Sc5HfAg4 (P4/mmm)

This crystal was built from Sc5HfCu4 (P4/mmm) by replacing Cu by Ag.

r2SCAN: meta-GGA DFT (our DFT code), gave the structure
HSE06: hybrid DFT (our DFT code), relaxed for itself
PBEsol: plane-wave DFT (our DFT code), relaxed for itself
PET-OMat-S: machine-learned potential, relaxed for itself

Computing times, on virtual CPUs of a shared AMD EPYC server
Method | k-points | One run
r2SCAN (our DFT code) | 11×11×2 | 76 s on 1 CPU
PBEsol (our DFT code) | 11×11×2 | 34 s on 1 CPU
MGGAC (VASP) | 11×11×2 | not given
r2SCAN+rVV10 (our DFT code) | 11×11×2 | 50 s on 1 CPU
HSE06 (our DFT code) | 10×10×2 | 52 s on 8 CPUs
PET-OMat-S | n/a | under 1 s on 1 CPU
One run is the wall time to compute the 10-atom cell from scratch, at fixed geometry with those k-points, plus any analysis of its bands, orbitals and charges, which differs between methods.

HSE06 tends to make a metal's bands too wide and its moments too large, so a GGA is often nearer to measurement. The density of states is a broadened average over interpolated bands, and can be 20% or more from the value at the Fermi level itself.

The crystal is tetragonal (P4/mmm). Its primitive cell in POSCAR format:
Sc5HfAg4
1.0
3.3451 0 0
0 3.3451 0
0 0 18.3807
Sc Ag Hf
5 4 1
Direct
0 0 0
0 0 0.1911
0 0 0.8089
0 0 0.3845
0 0 0.6155
0.5 0.5 0.0948
0.5 0.5 0.9052
0.5 0.5 0.2871
0.5 0.5 0.7129
0.5 0.5 0.5

Formation energy (eV/atom): r2SCAN gives −0.211, HSE06 gives −0.209, PBEsol gives −0.230, PET-OMat-S gives −0.216
Volume per atom (Å³): r2SCAN gives 20.57, HSE06 gives 20.90, PBEsol gives 19.89, PET-OMat-S gives 20.85
Bulk modulus (GPa): r2SCAN gives 86, PBEsol gives 89, PET-OMat-S gives 78
Density of states at E_F (states/eV per atom): r2SCAN gives 0.82, HSE06 gives 0.65, PBEsol gives 0.98
Shear modulus (GPa): r2SCAN gives 38, PBEsol gives 37, PET-OMat-S gives 31
Debye temperature from elasticity (K): r2SCAN gives 287, PBEsol gives 285, PET-OMat-S gives 262
Highest phonon at Γ (cm⁻¹): PBEsol gives 210, PET-OMat-S gives 196

It has no band gap in r2SCAN. It has none in HSE06 either.

At 0 K, PBEsol finds no imaginary vibration at the zone centre, though PET-OMat-S finds a vibration that is very soft or unstable.